Relaxed structures: AuCu2GaTe4

In AuCu2GaTe4, a fraction x of the Au atoms was replaced by Ag. Every composition used one cell of 16 atoms with 2 of these sites, and the atoms and the lattice relaxed.

AuCu2GaTe4 (Amm2), relaxed in HSE06:
{"group": "Amm2", "cell": {"a": 4.258, "b": 8.607, "c": 11.984}, "sites": [["Au", "2a", 0, 0, 0.9951], ["Cu", "4e", 0.5, 0.2489, 0.7498], ["Ga", "2a", 0, 0, 0.5062], ["Te", "2b", 0.5, 0, 0.3715], ["Te", "2b", 0.5, 0, 0.8623], ["Te", "4d", 0, 0.2489, 0.6327]]}

AuCu2GaTe4 (Amm2), relaxed in HISS:
{"group": "Amm2", "cell": {"a": 4.233, "b": 8.573, "c": 11.939}, "sites": [["Au", "2a", 0, 0, 0.9956], ["Cu", "4e", 0.5, 0.2494, 0.7499], ["Ga", "2a", 0, 0, 0.5059], ["Te", "2b", 0.5, 0, 0.3723], ["Te", "2b", 0.5, 0, 0.8625], ["Te", "4d", 0, 0.2479, 0.632]]}

AgAuCu4Ga2Te8 (Imm2), relaxed in PBEsol:
{"group": "Imm2", "cell": {"a": 8.448, "b": 8.519, "c": 11.874}, "sites": [["Ag", "2a", 0, 0, 0.9952], ["Au", "2b", 0, 0.5, 0.4945], ["Cu", "8e", 0.2496, 0.2506, 0.2499], ["Ga", "2a", 0, 0, 0.5067], ["Ga", "2b", 0, 0.5, 0.0077], ["Te", "4c", 0.2484, 0.5, 0.3595], ["Te", "4c", 0.2497, 0.5, 0.869], ["Te", "4d", 0, 0.2494, 0.1347], ["Te", "4d", 0, 0.252, 0.635]]}

AgAuCu4Ga2Te8 (Imm2), relaxed in HSE06:
{"group": "Imm2", "cell": {"a": 8.532, "b": 8.651, "c": 11.969}, "sites": [["Ag", "2a", 0, 0, 0.9952], ["Au", "2b", 0, 0.5, 0.4962], ["Cu", "8e", 0.2491, 0.251, 0.2499], ["Ga", "2a", 0, 0, 0.5062], ["Ga", "2b", 0, 0.5, 0.0074], ["Te", "4c", 0.2453, 0.5, 0.36], ["Te", "4c", 0.2499, 0.5, 0.8715], ["Te", "4d", 0, 0.2488, 0.6334], ["Te", "4d", 0, 0.253, 0.1328]]}

AgAuCu4Ga2Te8 (Imm2), relaxed in HISS:
{"group": "Imm2", "cell": {"a": 8.486, "b": 8.623, "c": 11.917}, "sites": [["Ag", "2a", 0, 0, 0.9954], ["Au", "2b", 0, 0.5, 0.4974], ["Cu", "8e", 0.2487, 0.2505, 0.25], ["Ga", "2a", 0, 0, 0.5059], ["Ga", "2b", 0, 0.5, 0.0069], ["Te", "4c", 0.2439, 0.5, 0.36], ["Te", "4c", 0.25, 0, 0.3722], ["Te", "4d", 0, 0.2473, 0.6331], ["Te", "4d", 0, 0.2544, 0.1319]]}

AgCu2GaTe4 (Amm2), relaxed in HSE06:
{"group": "Amm2", "cell": {"a": 4.271, "b": 8.705, "c": 11.948}, "sites": [["Ag", "2a", 0, 0, 0.9967], ["Cu", "4e", 0.5, 0.2487, 0.7501], ["Ga", "2a", 0, 0, 0.5072], ["Te", "2b", 0.5, 0, 0.3712], ["Te", "2b", 0.5, 0, 0.8579], ["Te", "4d", 0, 0.2462, 0.6334]]}

AgCu2GaTe4 (Amm2), relaxed in HISS:
{"group": "Amm2", "cell": {"a": 4.249, "b": 8.686, "c": 11.884}, "sites": [["Ag", "2a", 0, 0, 0.9976], ["Cu", "4e", 0.5, 0.2492, 0.7503], ["Ga", "2a", 0, 0, 0.5068], ["Te", "2b", 0.5, 0, 0.3717], ["Te", "2b", 0.5, 0, 0.8576], ["Te", "4d", 0, 0.2446, 0.6329]]}
